Magnetic moments of Fe4Au2Ge2Si5 (C2/m)

The starting structure is that of Ni4Au2Si7 (C2/m), with Ni replaced by Fe, and the Si on one of its sites replaced by Ge.

Method
VASP relaxed the atoms and the lattice in PBE, with PBE PAW potentials (Si, Fe_pv, Ge_d, Au), a 520 eV cutoff, Gaussian smearing of 0.1 eV and 8×8×4 k-points along the computed cell's own vectors. The spins are collinear and spin–orbit coupling is left out, so no moment has an orbital part. An atom's moment is the part within a sphere round it, so the atoms' moments needn't add up to the cell's.

Computing times, on virtual CPUs of a shared Intel Xeon server
Method | k-points | Work | Runs | Total CPU time
PBE (VASP) | 8×8×4 | 1 cell of 13 atoms, relaxed | 7 | 35 h
A total includes any relaxation, mostly from another method's geometry, and further runs for band edges, spin states, other properties or references, whose cells and meshes can differ.

A machine-learned potential finds that the relaxed structure, once disturbed, distorts and gains about 13 meV per atom or more. The PBE formation energy is against the pure elements, each relaxed by the same method, and has no fitted corrections. In a test on known compounds, such values lay typically 0.05 eV per atom from measured enthalpies, and over 0.18 in one case of ten. It doesn't show whether the crystal is stable against other compounds.

Results
Net spin moment of the 13-atom cell: PBE gives 0.00 μB
Formation energy: PBE gives −0.189 eV/atom
Volume: PBE gives 14.35 Å³ per atom

In PBE the state given has no atom with a moment of 0.1 μB or more, and no gap or one of under 0.1 eV. Its spins started with sizes of 3 μB on Fe. The crystal was first relaxed from a start with parallel spins, and two other patterns of signs were then tried at that geometry. Both ended with much the same moments as the first. An order that wasn't tried may lie lower. The relaxation kept the symmetry of the atoms and their starting spins. Any distortions of under 0.02 Å were then averaged out.

Structure
The crystal is monoclinic, C2/m (No. 12), with a = 12.903 Å, b = 3.692 Å, c = 8.172 Å, β = 106.6°. These and the sites are of the conventional cell, and the computed one has 13 atoms.

Element | Site | Position | Spin moment in PBE (μB)
Si | 4i | 0.1389, 0, 0.3851 | 0.00
Si | 4i | 0.5003, 0, 0.3424 | 0.00
Si | 2b | 0, 1/2, 0 | 0.00
Fe | 4i | 0.3259, 0, 0.4355 | 0.00
Fe | 4i | 0.0078, 0, 0.8459 | 0.00
Ge | 4i | 0.1595, 0, 3/4 | 0.00
Au | 4i | 0.1881, 0, 0.1021 | 0.00